Relaxed structures: Tl4V2O7

In Tl4V2O7, every Tl atom was replaced by Ag, In or Au. Each began in the structure of Tl4V2O7, and the atoms and the lattice relaxed within its symmetry.

Tl4V2O7 (P-3m1), relaxed in PBE:
{"group": "P-3m1", "cell": {"a": 6.076, "c": 7.913}, "sites": [["O", "1b", 0, 0, 0.5], ["O", "6i", 0.1535, 0.3069, 0.7979], ["Tl", "2d", "1/3", "2/3", 0.0752], ["Tl", "2d", "1/3", "2/3", 0.5907], ["V", "2c", 0, 0, 0.2708]]}

Au4V2O7 (P-3m1), held on the lattice of Tl4V2O7, relaxed in PBE:
{"group": "P-3m1", "cell": {"a": 6.076, "c": 7.914}, "sites": [["Au", "2d", "1/3", "2/3", 0.6094], ["Au", "2d", "1/3", "2/3", 0.9777], ["O", "1b", 0, 0, 0.5], ["O", "6i", 0.1551, 0.3103, 0.791], ["V", "2c", 0, 0, 0.2754]]}
